Computed properties of Tl2FBr (R-3m)

This crystal was modelled from Cs2FBr (R-3m) by replacing Cs by Tl.

VASP relaxed the cell in HSE06, with PBE PAW potentials (F, Br, Tl_d), a 520 eV cutoff, Gaussian smearing of 0.02 eV, 25% exact exchange screened at 0.2 1/Å, and energies, forces and stresses corrected to twice the k-points along each axis by r2SCAN's change. That geometry also served for G0W0@r2SCAN (VASP). A copy was also relaxed with r2SCAN (VASP).

Computing times, on virtual CPUs of a shared Intel Xeon server
Method | k-points | One run
HSE06 (VASP) | 5×5×5 | not given
r2SCAN (VASP) | 7×7×7 | not given
MS2 (GPAW) | 7×7×7 | 9.9 min on 2 CPUs
DD-RSH-CAM (VASP) | 4×4×4 | not given
G0W0@r2SCAN (VASP) | 4×4×4 | not given
One run is the wall time to compute the 4-atom cell from scratch, at fixed geometry with those k-points, plus any analysis of its bands, orbitals and charges, which differs between methods. One run of DD-RSH-CAM (VASP) leaves out the run for its permittivity. Semilocal runs correct the energies, forces and stresses of HSE06 (VASP) for a coarse k-mesh, and a single run's time leaves them out.

A machine-learned potential finds that this structure, once disturbed, distorts and gains at least 10 meV per atom. The G0W0@r2SCAN gap is rough, as its basis and k-mesh aren't fully converged. Spin-orbit coupling is left out of the properties listed below, though the crystal holds Tl. The formation energy's elemental references include the Br2 molecule.

The crystal is trigonal, R-3m (No. 166, hexagonal axes), with a = 4.340 Å, c = 21.521 Å. Its sites are F 3b (0, 0, 1/2); Br 3a (0, 0, 0); Tl 6c (0, 0, 0.2330). Tl has 3 Br at 3.31 and 3 F at 2.88 Å.

Band gap (eV): HSE06 gives 2.48, G0W0@r2SCAN gives 3.14, r2SCAN gives 1.88
Formation energy (eV/atom): HSE06 gives −1.318, r2SCAN gives −1.432
Volume per atom (Å³): HSE06 gives 29.26, r2SCAN gives 28.00
Harmonic-mean electron mass (m_e): r2SCAN gives 0.299
Harmonic-mean hole mass (m_e): r2SCAN gives 0.37

In HSE06 the gap is indirect; the valence edge is mainly Tl s and Br p.

At 0 K, PBEsol in the program VASP finds no imaginary vibration at the zone centre, though the machine-learned potential SevenNet-l3i5 finds it unstable, with imaginary vibration in a supercell of 16 atoms (down to 64i cm⁻¹).